Computed properties of TaTi3Nb10Pd2 (Pmmm)

This crystal was built from Ta2Nb5Pd (I4/mmm) by replacing 75% of the Ta by Ti in an ordered pattern.

How was it computed?
VASP relaxed the cell in r2SCAN, with PBE PAW potentials (Ti_sv, Nb_sv, Pd, Ta_pv), a 450 eV cutoff, Gaussian smearing of 0.1 eV. A copy was also relaxed with PBEsol (GPAW) and the machine-learned potential PET-MAD-S 1.6.

Computing times, on virtual CPUs of a shared Intel Xeon server
Method | k-points | One run
r2SCAN (VASP) | 5×5×5 | not given
r2SCAN (GPAW) | 5×5×5 | 40 min on 8 CPUs
PBEsol (GPAW) | 5×5×5 | 4.8 min on 8 CPUs
PET-MAD-S 1.6 | n/a | under 1 s on 1 CPU
One run is the wall time to compute the 16-atom cell from scratch, at fixed geometry with those k-points, plus any analysis of its bands, orbitals and charges, which differs between methods.

The density of states is a broadened average over interpolated bands, and can be 20% or more from the value at the Fermi level itself.

What does the calculation predict?
Property | Method and value
Formation energy (eV/atom) | r2SCAN gives −0.027, PBEsol gives −0.046, PET-MAD-S 1.6 gives −0.037
Volume per atom (Å³) | r2SCAN gives 17.24, PBEsol gives 16.75, PET-MAD-S 1.6 gives 17.33
Bulk modulus (GPa) | PET-MAD-S 1.6 gives 139
Density of states within 0.4 eV of E_F (states/eV per atom) | r2SCAN gives 1.32, PBEsol gives 1.33

It has no band gap in r2SCAN, and the states at the Fermi level are mainly Nb d and Ti d.

What is known of its stability?
At 0 K, PET-MAD-S 1.6 finds no imaginary vibration at the zone centre.

Where are the atoms?
data_TaTi3Nb10Pd2
_symmetry_space_group_name_H-M 'Pmmm'
_symmetry_Int_Tables_number 47
_cell_length_a 6.413
_cell_length_b 6.541
_cell_length_c 6.575
_cell_angle_alpha 90
_cell_angle_beta 90
_cell_angle_gamma 90
loop_
_atom_site_label
_atom_site_fract_x
_atom_site_fract_y
_atom_site_fract_z
Nb1 0 0 0
Nb2 0.5 0.5 0.5
Nb3 0.2498 0.2506 0.2501
Pd1 0.5 0 0
Pd2 0 0.5 0.5
Ti1 0 0.5 0
Ti2 0.5 0 0.5
Ti3 0 0 0.5
Ta1 0.5 0.5 0